Computed properties of Mo2RuCu (P4mm)

This crystal was derived from Ti2RuCu (P4mm; itself made from TiCu by substitution) by replacing Ti by Mo.

The geometry is from PBEsol (VASP, 500 eV cutoff) under symmetry constraints. Values from the machine-learned potential PET-OMat-S follow a separate relaxation.

Computing times, on virtual CPUs of a shared server
Method | k-points | One run
PBEsol (VASP) | 12×12×7 | 70 s on 1 CPU
LAK (VASP) | 12×12×7 | 7.1 min on 1 CPU
PET-OMat-S | n/a | under 1 s on 1 CPU
One run is the wall time to compute the 4-atom cell from scratch, at fixed geometry with those k-points, plus any analysis of its bands, orbitals and charges, which differs between methods.

The plasma energy is the unscreened one, from the bands' slopes on the Fermi surface, which was sampled on a fine grid of its own, and not on the k-mesh. It is not the plasmon's energy, which is shifted by transitions between bands. Among metals that have been measured, Drude fits to optical data mostly come within 10% of such values for simple and noble metals. They are up to about 40% lower for transition metals and their compounds, and lower still for strongly correlated ones. The mean over directions is a root mean square. The product ρλ of resistivity and mean free path follows from the Fermi surface alone, which was sampled on a fine grid of its own, and not on the k-mesh. It assumes one mean free path λ for all electrons, and gives neither ρ nor λ by itself. The smaller it is, the less resistivity a thin film's or wire's surfaces add. As a guide to real films it is rough: among metals that have been measured, fits to resistivity against thickness match it for some, and are larger for most, at times tenfold. The mean over directions is a harmonic one.

The crystal is tetragonal (P4mm). Its primitive cell in extended XYZ format, in Å:
4
Lattice="3.1647 0 0 0 3.1647 0 0 0 5.5837" pbc="T T T"
Mo 0 0 2.075
Mo 1.582 1.582 3.569
Cu 0 0 4.896
Ru 1.582 1.582 0.627

At 0 K, PBEsol finds no imaginary vibration at the zone centre, though PET-OMat-S finds almost no stiffness against one strain. In PBEsol it is unstable against its elements.

Property | Method and value
Formation energy (eV/atom) | PBEsol gives 0.226, PET-OMat-S gives 0.216
Volume per atom (Å³) | PBEsol gives 13.98, PET-OMat-S gives 14.41
Drude plasma energy (mean over directions), in eV | PBEsol gives 4.07
Resistivity times mean free path, ρλ (mean over directions), in 10⁻¹⁶ Ω m² | PBEsol gives 9.81

It has no band gap in PBEsol, and the states at the Fermi level are mainly Mo d and Ru d.